CoMnBO4 (P21/c)

The starting structure is that of Mn2BO4 (P21/c), with the Mn on one of its sites replaced by Co.

VASP relaxed the atoms and the lattice in PBE+U, with PBE PAW potentials (B, O, Mn_pv, Co), a 520 eV cutoff, Gaussian smearing of 0.05 eV, U = 3.9 eV on Mn d, U = 3.32 eV on Co d and 8×3×3 k-points along the computed cell's own vectors. r2SCAN was run once at that geometry, with no U, from the same starting spins. The spins are collinear and spin–orbit coupling is left out, so no moment has an orbital part. An atom's moment is the part within a sphere round it, so the atoms' moments needn't add up to the cell's. In a test, such moments on V to Ni lay typically 0.2 to 0.4 μB from measured ordered moments. In a test, a search of spin orders like the one below ended with antiparallel spins for three in four known antiferromagnets, and with parallel ones for seven in eight ferromagnets.

Computing times, on virtual CPUs of a shared server
Method | k-points | Work | Runs | Total CPU time
PBE+U (VASP) | 8×3×3 | 1 cell of 28 atoms, relaxed | 18 | 64 h
r2SCAN (VASP) | 8×3×3 | 1 cell of 28 atoms, fixed geometry | 1 | 3.1 h
A total includes any relaxation, mostly from another method's geometry, and further runs for band edges, spin states, other properties or references, whose cells and meshes can differ.

The PBE+U formation energy is against the pure elements, each relaxed by the same method but with no U on Mn or Co. It includes the fitted corrections of Wang et al. (2021) that the Materials Project uses: −0.687 eV for each O, −1.668 eV for each Mn and −1.638 eV for each Co. In a test on known compounds, such values lay typically 0.05 eV per atom from measured enthalpies, and over 0.18 in one case of ten. It doesn't show whether the crystal is stable against other compounds.

Property | Method and value
Net spin moment of the 28-atom cell | PBE+U gives 0.00 μB, r2SCAN gives 0.00 μB
Formation energy | PBE+U gives −2.130 eV/atom
Volume | PBE+U gives 10.12 Å³ per atom

In PBE+U the state given has antiparallel spins that cancel, and a gap at the computed k-points. Its spins started with sizes of 5 μB on Mn and 4 μB on Co. The crystal was first relaxed from a start with parallel spins, and two other patterns of signs were then tried at that geometry. The lower lay 15 meV per atom of Co or Mn below the first state, so it was relaxed in its turn and is the one given. The first had parallel spins, with a net moment of 28.00 μB for this cell. An order that wasn't tried may lie lower. The same was done from low starting moments on Co, which ended 108 meV per atom higher, with up to 1.0 μB on Co. The relaxation kept the symmetry of the atoms and their starting spins. Any distortions of under 0.02 Å were then averaged out.

The crystal is monoclinic (P21/c). Its 28-atom cell in extended XYZ format, in Å:
28
Lattice="3.2341 0 0.0083 0 9.3722 0 -3.1355 0 9.3376" pbc="T T T"
B 0.968 1.537 1.235
B 0.699 6.223 3.443
B -0.869 7.835 8.111
B -0.6 3.149 5.903
O 2.531 4.565 1.07
O 0.937 4.886 3.43
O -0.63 9.172 8.098
O -0.839 4.486 5.916
O -0.865 9.251 3.607
O 0.729 0.2 1.248
O 0.963 0.121 5.739
O -2.432 4.807 8.275
O -0.463 2.472 4.686
O -1.006 7.158 9.328
O 1.058 2.252 2.44
O 1.105 2.214 0.018
O -0.51 2.434 7.108
O -0.959 7.12 6.906
O 0.609 6.938 2.237
O 0.562 6.9 4.66
Mn 0.935 1.122 4.086
Mn 0.731 5.808 0.592
Mn -0.837 8.251 5.26
Mn -0.632 3.564 8.754
Co -2.231 0.949 7.62
Co 0.761 5.635 6.395
Co 2.329 8.424 1.726
Co -0.663 3.738 2.951

Spin moments in μB, in the same order of atoms:
PBE+U: −0.01 −0.01 0.01 0.01 0.01 −0.05 0.05 0.05 0.01 −0.05 −0.01 −0.01 0.00 0.00 −0.07 0.00 0.07 0.07 −0.07 0.00 3.93 3.93 −3.93 −3.93 2.74 2.74 −2.74 −2.74
r2SCAN: −0.01 −0.01 0.01 0.01 0.00 −0.08 0.08 0.08 0.00 −0.08 0.00 0.00 0.01 0.01 −0.06 −0.01 0.06 0.06 −0.06 −0.01 3.82 3.82 −3.82 −3.82 2.71 2.71 −2.71 −2.71